Relaxed structures: Pt6GaSn

One point defect at a time was put into Pt6GaSn: Sn vacancy; Pt vacancy (next to 8 Pt and 4 Sn). The perfect cell has 32 atoms. Its lattice was held, and the atoms relaxed.

Pt6GaSn (P4/mmm), relaxed in PBE (VASP):
{"group": "P4/mmm", "cell": {"a": 4.003, "c": 7.996}, "sites": [["Ga", "1b", 0, 0, 0.5], ["Pt", "1c", 0.5, 0.5, 0], ["Pt", "1d", 0.5, 0.5, 0.5], ["Pt", "4i", 0, 0.5, 0.2591], ["Sn", "1a", 0, 0, 0]]}

A neutral Sn vacancy in Pt6GaSn (P4/mmm), 32-atom cell, relaxed in PBE (VASP):
{"group": "I4/mmm", "cell": {"a": 8.007, "c": 15.992}, "sites": [["Ga", "4d", 0, 0.5, 0.25], ["Ga", "4e", 0, 0, 0.2471], ["Pt", "8f", 0.25, 0.25, 0.25], ["Pt", "8h", 0.2451, 0.2451, 0], ["Pt", "16n", 0, 0.2458, 0.1271], ["Pt", "16n", 0, 0.2511, 0.3708], ["Sn", "2b", 0, 0, 0.5], ["Sn", "4c", 0, 0.5, 0]]}

A neutral Pt vacancy (next to 8 Pt and 4 Sn) in Pt6GaSn (P4/mmm), 32-atom cell, relaxed in PBE (VASP):
{"group": "I4/mmm", "cell": {"a": 8.007, "c": 15.992}, "sites": [["Ga", "8f", 0.25, 0.25, 0.25], ["Pt", "2a", 0, 0, 0], ["Pt", "4c", 0, 0.5, 0], ["Pt", "4d", 0, 0.5, 0.25], ["Pt", "4e", 0, 0, 0.2499], ["Pt", "16n", 0, 0.2482, 0.371], ["Pt", "16n", 0, 0.2499, 0.128], ["Sn", "8h", 0.2395, 0.2395, 0.5]]}
